Orthorhombic Ni11Zn2O13 from first principles

The starting structure is Materials Project mp-1101164.

VASP relaxed the atoms and the lattice in PBE+U, with PBE PAW potentials (O, Ni_pv, Zn), a 520 eV cutoff, Gaussian smearing of 0.05 eV, U = 6.2 eV on Ni d and 7×7×7 k-points along the computed cell's own vectors. r2SCAN was run once at that geometry, with no U, from the same starting spins. The spins are collinear and spin–orbit coupling is left out, so no moment has an orbital part. An atom's moment is the part within a sphere round it, so the atoms' moments needn't add up to the cell's. In a test, such moments on V to Ni lay typically 0.2 to 0.4 μB from measured ordered moments. In a test, a search of spin orders like the one below ended with antiparallel spins for three in four known antiferromagnets, and with parallel ones for seven in eight ferromagnets.

Computing times, on virtual CPUs of a shared Intel Xeon server
Method | k-points | Work | Runs | Total CPU time
PBE+U (VASP) | 7×7×7 | 1 cell of 26 atoms, relaxed | 6 | 23 h
r2SCAN (VASP) | 7×7×7 | 1 cell of 26 atoms, fixed geometry | 1 | 9.4 h
A total includes any relaxation, mostly from another method's geometry, and further runs for band edges, spin states, other properties or references, whose cells and meshes can differ.

The PBE+U formation energy is against the pure elements, each relaxed by the same method but with no U on Ni. It includes the fitted corrections of Wang et al. (2021) that the Materials Project uses: −0.687 eV for each O and −2.541 eV for each Ni. In a test on known compounds, such values lay typically 0.05 eV per atom from measured enthalpies, and over 0.18 in one case of ten. It doesn't show whether the crystal is stable against other compounds.

The crystal is orthorhombic (Immm). Its 26-atom cell in extended XYZ format, in Å:
26
Lattice="-2.9954 0 0 0 4.2359 0 1.4977 -2.1179 -19.4655" pbc="T T T"
O 0 2.118 -1.483
O 0 2.118 -10.49
O -1.498 0 -15.023
O 0 2.118 -7.525
O -1.498 0 -17.982
O 0 2.118 -4.443
O -1.498 0 -11.94
O -1.498 0 0
O 0 2.118 -13.485
O -1.498 0 -8.976
O 0 2.118 -16.485
O -1.498 0 -5.98
O -1.498 0 -2.98
Ni -1.498 2.118 -11.974
Ni -1.498 2.118 -9
Ni -1.498 2.118 -2.969
Ni -1.498 2.118 0
Ni 0 0 -16.497
Ni 0 0 -10.466
Ni 0 0 -4.469
Ni 0 0 -7.492
Ni -1.498 2.118 -17.977
Ni -1.498 2.118 -14.996
Ni 0 0 -1.489
Zn -1.498 2.118 -5.983
Zn 0 0 -13.482

Spin moments in μB, in the same order of atoms:
PBE+U: −0.05 0.05 0.01 −0.10 0.05 0.10 0.11 −0.05 0.01 −0.05 0.05 0.00 0.05 1.76 −1.77 1.77 −1.76 1.77 1.77 1.76 −1.76 1.76 −1.77 −1.76 0.00 0.02
r2SCAN: −0.08 0.08 0.02 −0.16 0.08 0.16 0.17 −0.08 0.01 −0.08 0.08 0.00 0.09 1.62 −1.65 1.65 −1.63 1.65 1.65 1.62 −1.62 1.63 −1.63 −1.63 0.00 0.02

Property | Method and value
Net spin moment of the 26-atom cell | PBE+U gives 2.00 μB, r2SCAN gives 2.01 μB
Formation energy | PBE+U gives −1.290 eV/atom
Volume | PBE+U gives 9.50 Å³ per atom

In PBE+U the state given has antiparallel spins that don't cancel, and a gap at the computed k-points. Its spins started with sizes of 3 μB on Ni. The crystal was first relaxed from a start with parallel spins, and two other patterns of signs were then tried at that geometry. The lower lay 42 meV per atom of Ni below the first state, so it was relaxed in its turn and is the one given. The first had parallel spins, with a net moment of 22.00 μB for this cell. An order that wasn't tried may lie lower. The relaxation kept the symmetry of the atoms and their starting spins. Any distortions of under 0.02 Å were then averaged out.